Relaxed structures: Pt3In

In Pt3In, every Pt atom was replaced by Mg, Rh or Au. Each began in the structure of Pt3In, and the atoms and the lattice relaxed within its symmetry.

Pt3In (Pm-3m), relaxed in SG4 (VASP):
{"group": "Pm-3m", "cell": {"a": 3.989}, "sites": [["In", "1a", 0, 0, 0], ["Pt", "3c", 0, 0.5, 0.5]]}

Pt3In (Pm-3m), relaxed in rev-vdW-DF2 (VASP):
{"group": "Pm-3m", "cell": {"a": 4.026}, "sites": [["In", "1a", 0, 0, 0], ["Pt", "3c", 0, 0.5, 0.5]]}

Pt3In (Pm-3m), relaxed in vdW-DF (SIESTA):
{"group": "Pm-3m", "cell": {"a": 4.131}, "sites": [["In", "1a", 0, 0, 0], ["Pt", "3c", 0, 0.5, 0.5]]}

Mg3In (Pm-3m), relaxed in SG4 (VASP):
{"group": "Pm-3m", "cell": {"a": 4.453}, "sites": [["In", "1a", 0, 0, 0], ["Mg", "3c", 0, 0.5, 0.5]]}

Mg3In (Pm-3m), relaxed in rev-vdW-DF2 (VASP):
{"group": "Pm-3m", "cell": {"a": 4.472}, "sites": [["In", "1a", 0, 0, 0], ["Mg", "3c", 0, 0.5, 0.5]]}

Mg3In (Pm-3m), relaxed in r2SCAN+SOC (our DFT code):
{"group": "Pm-3m", "cell": {"a": 4.462}, "sites": [["In", "1a", 0, 0, 0], ["Mg", "3c", 0, 0.5, 0.5]]}

Mg3In (Pm-3m), relaxed in HISS (our DFT code):
{"group": "Pm-3m", "cell": {"a": 4.485}, "sites": [["In", "1a", 0, 0, 0], ["Mg", "3c", 0, 0.5, 0.5]]}

Mg3In (Pm-3m), relaxed in HSE06 (our DFT code):
{"group": "Pm-3m", "cell": {"a": 4.488}, "sites": [["In", "1a", 0, 0, 0], ["Mg", "3c", 0, 0.5, 0.5]]}

Mg3In (Pm-3m), relaxed in vdW-DF (SIESTA):
{"group": "Pm-3m", "cell": {"a": 4.563}, "sites": [["In", "1a", 0, 0, 0], ["Mg", "3c", 0, 0.5, 0.5]]}

Rh3In (Pm-3m), relaxed in r2SCAN (our DFT code):
{"group": "Pm-3m", "cell": {"a": 3.922}, "sites": [["In", "1a", 0, 0, 0], ["Rh", "3c", 0, 0.5, 0.5]]}

Rh3In (Pm-3m), relaxed in PBEsol (our DFT code):
{"group": "Pm-3m", "cell": {"a": 3.902}, "sites": [["In", "1a", 0, 0, 0], ["Rh", "3c", 0, 0.5, 0.5]]}

Rh3In (Pm-3m), relaxed in SG4 (VASP):
{"group": "Pm-3m", "cell": {"a": 3.902}, "sites": [["In", "1a", 0, 0, 0], ["Rh", "3c", 0, 0.5, 0.5]]}

Rh3In (Pm-3m), relaxed in rev-vdW-DF2 (VASP):
{"group": "Pm-3m", "cell": {"a": 3.931}, "sites": [["In", "1a", 0, 0, 0], ["Rh", "3c", 0, 0.5, 0.5]]}

Rh3In (Pm-3m), relaxed in r2SCAN+SOC (our DFT code):
{"group": "Pm-3m", "cell": {"a": 3.923}, "sites": [["In", "1a", 0, 0, 0], ["Rh", "3c", 0, 0.5, 0.5]]}

Rh3In (Pm-3m), relaxed in HISS (our DFT code):
{"group": "Pm-3m", "cell": {"a": 3.895}, "sites": [["In", "1a", 0, 0, 0], ["Rh", "3c", 0, 0.5, 0.5]]}

Rh3In (Pm-3m), relaxed in HSE06 (our DFT code):
{"group": "Pm-3m", "cell": {"a": 3.907}, "sites": [["In", "1a", 0, 0, 0], ["Rh", "3c", 0, 0.5, 0.5]]}

Rh3In (Pm-3m), relaxed in vdW-DF (SIESTA):
{"group": "Pm-3m", "cell": {"a": 4.033}, "sites": [["In", "1a", 0, 0, 0], ["Rh", "3c", 0, 0.5, 0.5]]}

Au3In (Pm-3m), relaxed in SG4 (VASP):
{"group": "Pm-3m", "cell": {"a": 4.148}, "sites": [["Au", "3c", 0, 0.5, 0.5], ["In", "1a", 0, 0, 0]]}

Au3In (Pm-3m), relaxed in rev-vdW-DF2 (VASP):
{"group": "Pm-3m", "cell": {"a": 4.197}, "sites": [["Au", "3c", 0, 0.5, 0.5], ["In", "1a", 0, 0, 0]]}

Au3In (Pm-3m), relaxed in HISS (our DFT code):
{"group": "Pm-3m", "cell": {"a": 4.18}, "sites": [["Au", "3c", 0, 0.5, 0.5], ["In", "1a", 0, 0, 0]]}

Au3In (Pm-3m), relaxed in HSE06 (our DFT code):
{"group": "Pm-3m", "cell": {"a": 4.192}, "sites": [["Au", "3c", 0, 0.5, 0.5], ["In", "1a", 0, 0, 0]]}

Au3In (Pm-3m), relaxed in vdW-DF (SIESTA):
{"group": "Pm-3m", "cell": {"a": 4.333}, "sites": [["Au", "3c", 0, 0.5, 0.5], ["In", "1a", 0, 0, 0]]}

Rh3In (Pm-3m), held on the lattice of Pt3In, relaxed in r2SCAN (our DFT code):
{"group": "Pm-3m", "cell": {"a": 4.014}, "sites": [["In", "1a", 0, 0, 0], ["Rh", "3c", 0, 0.5, 0.5]]}

Rh3In (Pm-3m), held on the lattice of Pt3In, relaxed in PBEsol (our DFT code):
{"group": "Pm-3m", "cell": {"a": 3.993}, "sites": [["In", "1a", 0, 0, 0], ["Rh", "3c", 0, 0.5, 0.5]]}

Rh3In (Pm-3m), held on the lattice of Pt3In, relaxed in SG4 (VASP):
{"group": "Pm-3m", "cell": {"a": 3.989}, "sites": [["In", "1a", 0, 0, 0], ["Rh", "3c", 0, 0.5, 0.5]]}

Rh3In (Pm-3m), held on the lattice of Pt3In, relaxed in rev-vdW-DF2 (VASP):
{"group": "Pm-3m", "cell": {"a": 4.026}, "sites": [["In", "1a", 0, 0, 0], ["Rh", "3c", 0, 0.5, 0.5]]}

Rh3In (Pm-3m), held on the lattice of Pt3In, relaxed in r2SCAN+SOC (our DFT code):
{"group": "Pm-3m", "cell": {"a": 4.013}, "sites": [["In", "1a", 0, 0, 0], ["Rh", "3c", 0, 0.5, 0.5]]}

Rh3In (Pm-3m), held on the lattice of Pt3In, relaxed in HISS (our DFT code):
{"group": "Pm-3m", "cell": {"a": 3.991}, "sites": [["In", "1a", 0, 0, 0], ["Rh", "3c", 0, 0.5, 0.5]]}

Rh3In (Pm-3m), held on the lattice of Pt3In, relaxed in HSE06 (our DFT code):
{"group": "Pm-3m", "cell": {"a": 4.005}, "sites": [["In", "1a", 0, 0, 0], ["Rh", "3c", 0, 0.5, 0.5]]}

Rh3In (Pm-3m), held on the lattice of Pt3In, relaxed in vdW-DF (SIESTA):
{"group": "Pm-3m", "cell": {"a": 4.131}, "sites": [["In", "1a", 0, 0, 0], ["Rh", "3c", 0, 0.5, 0.5]]}
